Relaxed structures: Ga2O3

Biaxial strain was applied to Ga2O3 in the (001) plane. Positive strain is tensile. The atoms and the rest of the lattice relaxed, so that the only stress is the imposed one.

Ga2O3 (C2/m), -1.5% biaxial strain in the (001) plane, relaxed in r2SCAN (VASP):
{"group": "C2/m", "cell": {"a": 12.099, "b": 3.002, "c": 5.878, "beta": 103.62}, "sites": [["Ga", "4i", 0.0942, 0, 0.2999], ["Ga", "4i", 0.1586, 0.5, 0.8166], ["O", "4i", 0.0048, 0.5, 0.2475], ["O", "4i", 0.1682, 0, 0.6115], ["O", "4i", 0.1721, 0, 0.0608]]}

Ga2O3 (C2/m), -1.5% biaxial strain in the (001) plane, relaxed in PBEsol (VASP):
{"group": "C2/m", "cell": {"a": 12.097, "b": 3.004, "c": 5.87, "beta": 103.58}, "sites": [["Ga", "4i", 0.0943, 0, 0.3004], ["Ga", "4i", 0.1583, 0.5, 0.816], ["O", "4i", 0.0051, 0.5, 0.2481], ["O", "4i", 0.1691, 0, 0.6116], ["O", "4i", 0.172, 0, 0.0606]]}

Ga2O3 (C2/m), -3% biaxial strain in the (001) plane, relaxed in r2SCAN (VASP):
{"group": "C2/m", "cell": {"a": 11.915, "b": 2.957, "c": 5.949, "beta": 103.67}, "sites": [["Ga", "4i", 0.0999, 0, 0.3064], ["Ga", "4i", 0.1573, 0.5, 0.8191], ["O", "4i", 0.0073, 0.5, 0.254], ["O", "4i", 0.1704, 0, 0.0579], ["O", "4i", 0.1732, 0, 0.6156]]}

Ga2O3 (C2/m), -3% biaxial strain in the (001) plane, relaxed in PBEsol (VASP):
{"group": "C2/m", "cell": {"a": 11.913, "b": 2.959, "c": 5.94, "beta": 103.58}, "sites": [["Ga", "4i", 0.0997, 0, 0.307], ["Ga", "4i", 0.1573, 0.5, 0.8188], ["O", "4i", 0.0073, 0.5, 0.2547], ["O", "4i", 0.1703, 0, 0.058], ["O", "4i", 0.1741, 0, 0.6158]]}

Ga2O3 (C2/m), -4.5% biaxial strain in the (001) plane, relaxed in r2SCAN (VASP):
{"group": "C2/m", "cell": {"a": 11.731, "b": 2.911, "c": 6.031, "beta": 103.75}, "sites": [["Ga", "4i", 0.1065, 0, 0.3134], ["Ga", "4i", 0.1559, 0.5, 0.8224], ["O", "4i", 0.0102, 0.5, 0.263], ["O", "4i", 0.1681, 0, 0.0547], ["O", "4i", 0.1792, 0, 0.621]]}

Ga2O3 (C2/m), -4.5% biaxial strain in the (001) plane, relaxed in PBEsol (VASP):
{"group": "C2/m", "cell": {"a": 11.729, "b": 2.913, "c": 6.027, "beta": 103.76}, "sites": [["Ga", "4i", 0.1068, 0, 0.314], ["Ga", "4i", 0.1556, 0.5, 0.822], ["O", "4i", 0.0105, 0.5, 0.2644], ["O", "4i", 0.1679, 0, 0.0542], ["O", "4i", 0.1806, 0, 0.6214]]}

Ga2O3 (C2/m), -4.5% biaxial strain in the (001) plane, other dimensions held, relaxed in r2SCAN (VASP):
{"group": "C2/m", "cell": {"a": 11.73, "b": 2.911, "c": 5.813, "beta": 103.21}, "sites": [["Ga", "4i", 0.1008, 0, 0.3091], ["Ga", "4i", 0.1579, 0.5, 0.8194], ["O", "4i", 0.0066, 0.5, 0.2587], ["O", "4i", 0.1688, 0, 0.055], ["O", "4i", 0.179, 0, 0.6168]]}

Ga2O3 (C2/m), -4.5% biaxial strain in the (001) plane, other dimensions held, relaxed in PBEsol (VASP):
{"group": "C2/m", "cell": {"a": 11.729, "b": 2.913, "c": 5.799, "beta": 103.12}, "sites": [["Ga", "4i", 0.1007, 0, 0.3098], ["Ga", "4i", 0.1578, 0.5, 0.819], ["O", "4i", 0.0067, 0.5, 0.2597], ["O", "4i", 0.1686, 0, 0.0548], ["O", "4i", 0.1802, 0, 0.617]]}
